Relaxed structures: Th2CeO6

One point defect at a time was put into Th2CeO6: O vacancy (next to 2 Ce and 2 Th); Ce vacancy. The perfect cell has 36 atoms. Its lattice was held, and the atoms relaxed.

A neutral O vacancy (next to 2 Ce and 2 Th) in Th2CeO6 (Immm), 36-atom cell, spin-polarized, relaxed in PBEsol:
{"group": "Fmm2", "cell": {"a": 7.795, "b": 23.349, "c": 11.012}, "sites": [["Ce", "8c", 0, 0.2483, 0.7521], ["Ce", "8d", 0.2372, 0, 0.4906], ["O", "4a", 0, 0, 0.359], ["O", "4a", 0, 0, 0.6215], ["O", "4a", 0, 0, 0.8855], ["O", "8b", 0.25, 0.25, 0.1273], ["O", "8b", 0.25, 0.25, 0.3775], ["O", "8c", 0, 0.1631, 0.6265], ["O", "8c", 0, 0.1659, 0.8763], ["O", "8c", 0, 0.168, 0.3773], ["O", "8c", 0, 0.1685, 0.1273], ["O", "16e", 0.2352, 0.078, 0.1234], ["O", "16e", 0.2492, 0.0845, 0.3731], ["Th", "8c", 0, 0.0821, 0.7506], ["Th", "8c", 0, 0.0891, 0.2541], ["Th", "16e", 0.248, 0.1677, 0.0016]]}
